Relaxed structures: Ba6PdAg5

Films of Ba6PdAg5 were cut with (010) or (100) faces. Each has the bulk's composition, and bare surfaces. Indices refer to the conventional cell of the ordered crystal (Cmmm). On the cubic axes of the simpler crystal in which Pd and Ag aren't told apart, (010) is of the type {110} and (100) is of the type {110}. The in-plane lattice was held at the bulk's, and all atoms relaxed.

Ba6PdAg5 (Cmmm), relaxed in PBEsol:
{"group": "Cmmm", "cell": {"a": 5.578, "b": 16.704, "c": 7.987}, "sites": [["Ag", "2c", 0, 0.5, 0.5], ["Ag", "4i", 0, 0.1725, 0], ["Ag", "4j", 0, 0.1671, 0.5], ["Ba", "4k", 0, 0, 0.2391], ["Ba", "8n", 0, 0.3381, 0.2463], ["Pd", "2b", 0, 0.5, 0]]}

Ba6PdAg5 (Cmmm), relaxed in r2SCAN+D3(BJ)-ATM:
{"group": "Cmmm", "cell": {"a": 5.656, "b": 16.937, "c": 8.078}, "sites": [["Ag", "2c", 0, 0.5, 0.5], ["Ag", "4i", 0, 0.1725, 0], ["Ag", "4j", 0, 0.1669, 0.5], ["Ba", "4k", 0, 0, 0.2395], ["Ba", "8n", 0, 0.338, 0.2467], ["Pd", "2b", 0, 0.5, 0]]}

The (010) surface of Ba6PdAg5 (Cmmm), 16.7 Å film, relaxed in r2SCAN:
24
Lattice="8.1426 0 0 0 5.6985 0 0 0 27.1086" pbc="T T F"
Ba 1.995 0 6.442
Ba 6.147 0 6.442
Ag 0 2.849 6.604
Ag 4.071 2.849 6.758
Pd 0 0 8.996
Ag 4.071 0 9.095
Ba 1.954 2.849 9.328
Ba 6.188 2.849 9.328
Ba 2.018 0 11.998
Ba 6.124 0 11.998
Ag 4.071 2.849 12.221
Ag 0 2.849 12.307
Ag 0 0 14.801
Ag 4.071 0 14.888
Ba 2.018 2.849 15.111
Ba 6.124 2.849 15.111
Ba 1.954 0 17.781
Ba 6.188 0 17.781
Ag 4.071 2.849 18.013
Pd 0 2.849 18.113
Ag 4.071 0 20.351
Ag 0 0 20.505
Ba 1.995 2.849 20.667
Ba 6.147 2.849 20.667

The (010) surface of Ba6PdAg5 (Cmmm), 16.7 Å film, relaxed in PBEsol:
24
Lattice="7.9871 0 0 0 5.5772 0 0 0 27.1086" pbc="T T F"
Ba 1.958 0 6.561
Ba 6.029 0 6.561
Ag 0 2.789 6.776
Ag 3.994 2.789 6.924
Pd 0 0 9.051
Ag 3.994 0 9.152
Ba 1.913 2.789 9.432
Ba 6.075 2.789 9.432
Ba 1.98 0 12.013
Ba 6.007 0 12.013
Ag 3.994 2.789 12.278
Ag 0 2.789 12.365
Ag 0 0 14.743
Ag 3.994 0 14.831
Ba 1.98 2.789 15.095
Ba 6.007 2.789 15.095
Ba 1.913 0 17.677
Ba 6.075 0 17.677
Ag 3.994 2.789 17.956
Pd 0 2.789 18.058
Ag 3.994 0 20.185
Ag 0 0 20.332
Ba 1.958 2.789 20.548
Ba 6.029 2.789 20.548

The (010) surface of Ba6PdAg5 (Cmmm), 16.7 Å film, relaxed in r2SCAN+D3(BJ)-ATM:
24
Lattice="8.0781 0 0 0 5.6555 0 0 0 27.1086" pbc="T T F"
Ba 1.981 0 6.463
Ba 6.097 0 6.463
Ag 0 2.828 6.648
Ag 4.039 2.828 6.806
Pd 0 0 9.036
Ag 4.039 0 9.115
Ba 1.936 2.828 9.365
Ba 6.142 2.828 9.365
Ba 2.003 0 12.005
Ba 6.075 0 12.005
Ag 4.039 2.828 12.24
Ag 0 2.828 12.327
Ag 0 0 14.782
Ag 4.039 0 14.869
Ba 2.003 2.828 15.104
Ba 6.075 2.828 15.104
Ba 1.936 0 17.743
Ba 6.142 0 17.743
Ag 4.039 2.828 17.993
Pd 0 2.828 18.073
Ag 4.039 0 20.303
Ag 0 0 20.461
Ba 1.981 2.828 20.645
Ba 6.097 2.828 20.645

The (100) surface of Ba6PdAg5 (Cmmm), 8.4 Å film, relaxed in r2SCAN:
36
Lattice="17.0626 0 0 0 8.1426 0 0 0 18.5778" pbc="T T F"
Ba 2.647 1.987 6.332
Ba 14.415 1.987 6.332
Ba 2.647 6.155 6.332
Ba 14.415 6.155 6.332
Ag 5.569 0 6.573
Ag 11.493 0 6.573
Ba 8.531 1.989 6.605
Ag 0 4.071 6.617
Ag 5.584 4.071 6.637
Ag 11.478 4.071 6.637
Ba 8.531 6.153 6.605
Pd 0 0 6.835
Ag 2.788 0 9.289
Pd 8.531 0 9.289
Ag 14.274 0 9.289
Ba 0 1.995 9.289
Ba 5.601 2.004 9.289
Ba 11.462 2.004 9.289
Ag 2.8 4.071 9.289
Ag 8.531 4.071 9.289
Ag 14.263 4.071 9.289
Ba 0 6.147 9.289
Ba 5.601 6.139 9.289
Ba 11.462 6.139 9.289
Pd 0 0 11.742
Ag 5.584 4.071 11.941
Ag 11.478 4.071 11.941
Ag 5.569 0 12.004
Ag 11.493 0 12.004
Ba 8.531 1.989 11.973
Ag 0 4.071 11.961
Ba 8.531 6.153 11.973
Ba 2.647 1.987 12.246
Ba 14.415 1.987 12.246
Ba 2.647 6.155 12.246
Ba 14.415 6.155 12.246

The (100) surface of Ba6PdAg5 (Cmmm), 8.4 Å film, relaxed in PBEsol:
36
Lattice="16.7035 0 0 0 7.9871 0 0 0 18.5778" pbc="T T F"
Ba 2.608 1.95 6.4
Ba 14.096 1.95 6.4
Ba 2.608 6.037 6.4
Ba 14.096 6.037 6.4
Ag 5.462 0 6.619
Ag 11.241 0 6.619
Ba 8.352 1.955 6.611
Ba 8.352 6.033 6.611
Ag 0 3.994 6.665
Ag 5.468 3.994 6.705
Ag 11.235 3.994 6.705
Pd 0 0 6.902
Ag 2.728 0 9.289
Pd 8.352 0 9.289
Ag 13.975 0 9.289
Ba 0 1.971 9.289
Ba 5.527 1.95 9.289
Ba 11.176 1.95 9.289
Ag 2.786 3.994 9.289
Ag 8.352 3.994 9.289
Ag 13.918 3.994 9.289
Ba 0 6.016 9.289
Ba 5.527 6.037 9.289
Ba 11.176 6.037 9.289
Pd 0 0 11.676
Ag 0 3.994 11.913
Ag 5.468 3.994 11.873
Ag 11.235 3.994 11.873
Ag 5.462 0 11.959
Ag 11.241 0 11.959
Ba 8.352 1.955 11.967
Ba 8.352 6.033 11.967
Ba 2.608 1.95 12.178
Ba 14.096 1.95 12.178
Ba 2.608 6.037 12.178
Ba 14.096 6.037 12.178

The (100) surface of Ba6PdAg5 (Cmmm), 8.4 Å film, relaxed in r2SCAN+D3(BJ)-ATM:
36
Lattice="16.9368 0 0 0 8.0781 0 0 0 18.5778" pbc="T T F"
Ba 2.638 1.973 6.334
Ba 14.299 1.973 6.334
Ba 2.638 6.105 6.334
Ba 14.299 6.105 6.334
Ag 5.535 0 6.578
Ag 11.402 0 6.578
Ba 8.468 1.978 6.575
Ag 0 4.039 6.628
Ag 5.546 4.039 6.648
Ag 11.39 4.039 6.648
Ba 8.468 6.1 6.575
Pd 0 0 6.842
Ag 2.779 0 9.289
Pd 8.468 0 9.289
Ag 14.158 0 9.289
Ba 0 1.984 9.289
Ba 5.584 1.984 9.289
Ba 11.353 1.984 9.289
Ag 2.795 4.039 9.289
Ag 8.468 4.039 9.289
Ag 14.142 4.039 9.289
Ba 0 6.094 9.289
Ba 5.584 6.094 9.289
Ba 11.353 6.094 9.289
Pd 0 0 11.736
Ag 5.546 4.039 11.93
Ag 11.39 4.039 11.93
Ag 5.535 0 12
Ag 11.402 0 12
Ba 8.468 1.978 12.003
Ag 0 4.039 11.95
Ba 8.468 6.1 12.003
Ba 2.638 1.973 12.244
Ba 14.299 1.973 12.244
Ba 2.638 6.105 12.244
Ba 14.299 6.105 12.244
